Relaxed structures: Al4GaNP4

A uniaxial stress strained Al4GaNP4 along [001]. Positive strain is tensile. Indices refer to the conventional cell of the ordered crystal (Imm2). The atoms and the rest of the lattice relaxed, so that the only stress is the imposed one.

Al4GaNP4 (Imm2), -2% uniaxial strain along [001], relaxed in r2SCAN (VASP):
{"group": "Imm2", "cell": {"a": 3.763, "b": 18.891, "c": 5.092}, "sites": [["Al", "4d", 0, 0.0825, 0.023], ["Al", "4d", 0, 0.2995, 0.0151], ["Ga", "2b", 0, 0.5, 0.9446], ["N", "2a", 0, 0, 0.2328], ["P", "4d", 0, 0.1927, 0.2489], ["P", "4d", 0, 0.4066, 0.2492]]}

Al4GaNP4 (Imm2), -2% uniaxial strain along [001], relaxed in PBEsol (Quantum ESPRESSO):
{"group": "Imm2", "cell": {"a": 3.753, "b": 18.911, "c": 5.079}, "sites": [["Al", "4d", 0, 0.0822, 0.023], ["Al", "4d", 0, 0.2993, 0.0165], ["Ga", "2b", 0, 0.5, 0.9424], ["N", "2a", 0, 0, 0.2357], ["P", "4d", 0, 0.1923, 0.2481], ["P", "4d", 0, 0.4069, 0.2483]]}

Al4GaNP4 (Imm2), -1% uniaxial strain along [001], relaxed in r2SCAN (VASP):
{"group": "Imm2", "cell": {"a": 3.75, "b": 18.827, "c": 5.144}, "sites": [["Al", "4d", 0, 0.0826, 0.0228], ["Al", "4d", 0, 0.2994, 0.0148], ["Ga", "2b", 0, 0.5, 0.9454], ["N", "2a", 0, 0, 0.2326], ["P", "4d", 0, 0.1927, 0.2491], ["P", "4d", 0, 0.4066, 0.2492]]}

Al4GaNP4 (Imm2), -1% uniaxial strain along [001], relaxed in PBEsol (Quantum ESPRESSO):
{"group": "Imm2", "cell": {"a": 3.74, "b": 18.843, "c": 5.131}, "sites": [["Al", "4d", 0, 0.0823, 0.9773], ["Al", "4d", 0, 0.2993, 0.9837], ["Ga", "2b", 0, 0.5, 0.0571], ["N", "2a", 0, 0, 0.7646], ["P", "4d", 0, 0.1923, 0.7514], ["P", "4d", 0, 0.4069, 0.7517]]}

Al4GaNP4 (Imm2), +1% uniaxial strain along [001], relaxed in r2SCAN (VASP):
{"group": "Imm2", "cell": {"a": 3.726, "b": 18.701, "c": 5.248}, "sites": [["Al", "4d", 0, 0.0828, 0.0224], ["Al", "4d", 0, 0.2994, 0.0146], ["Ga", "2b", 0, 0.5, 0.9462], ["N", "2a", 0, 0, 0.232], ["P", "4d", 0, 0.1928, 0.2499], ["P", "4d", 0, 0.4065, 0.2491]]}

Al4GaNP4 (Imm2), +1% uniaxial strain along [001], relaxed in PBEsol (Quantum ESPRESSO):
{"group": "Imm2", "cell": {"a": 3.716, "b": 18.712, "c": 5.235}, "sites": [["Al", "4d", 0, 0.0825, 0.0222], ["Al", "4d", 0, 0.2993, 0.0161], ["Ga", "2b", 0, 0.5, 0.9436], ["N", "2a", 0, 0, 0.2348], ["P", "4d", 0, 0.1924, 0.2494], ["P", "4d", 0, 0.4069, 0.2482]]}

Al4GaNP4 (Imm2), +2% uniaxial strain along [001], relaxed in r2SCAN (VASP):
{"group": "Imm2", "cell": {"a": 3.715, "b": 18.64, "c": 5.3}, "sites": [["Al", "4d", 0, 0.0829, 0.0221], ["Al", "4d", 0, 0.2994, 0.0145], ["Ga", "2b", 0, 0.5, 0.9464], ["N", "2a", 0, 0, 0.2316], ["P", "4d", 0, 0.1928, 0.2503], ["P", "4d", 0, 0.4065, 0.249]]}

Al4GaNP4 (Imm2), +2% uniaxial strain along [001], relaxed in PBEsol (Quantum ESPRESSO):
{"group": "Imm2", "cell": {"a": 3.704, "b": 18.649, "c": 5.287}, "sites": [["Al", "4d", 0, 0.0826, 0.978], ["Al", "4d", 0, 0.2993, 0.984], ["Ga", "2b", 0, 0.5, 0.0561], ["N", "2a", 0, 0, 0.7656], ["P", "4d", 0, 0.1924, 0.7502], ["P", "4d", 0, 0.4069, 0.7519]]}

Al4GaNP4 (Imm2), +2% uniaxial strain along [001], other dimensions held, relaxed in r2SCAN (VASP):
{"group": "Imm2", "cell": {"a": 3.738, "b": 18.764, "c": 5.3}, "sites": [["Al", "4d", 0, 0.0828, 0.9777], ["Al", "4d", 0, 0.2995, 0.9858], ["Ga", "2b", 0, 0.5, 0.0529], ["N", "2a", 0, 0, 0.7692], ["P", "4d", 0, 0.1929, 0.7498], ["P", "4d", 0, 0.4065, 0.7508]]}

Al4GaNP4 (Imm2), +2% uniaxial strain along [001], other dimensions held, relaxed in PBEsol (Quantum ESPRESSO):
{"group": "Imm2", "cell": {"a": 3.728, "b": 18.777, "c": 5.287}, "sites": [["Al", "4d", 0, 0.0825, 0.9778], ["Al", "4d", 0, 0.2994, 0.9844], ["Ga", "2b", 0, 0.5, 0.0553], ["N", "2a", 0, 0, 0.7664], ["P", "4d", 0, 0.1925, 0.7503], ["P", "4d", 0, 0.4068, 0.7516]]}
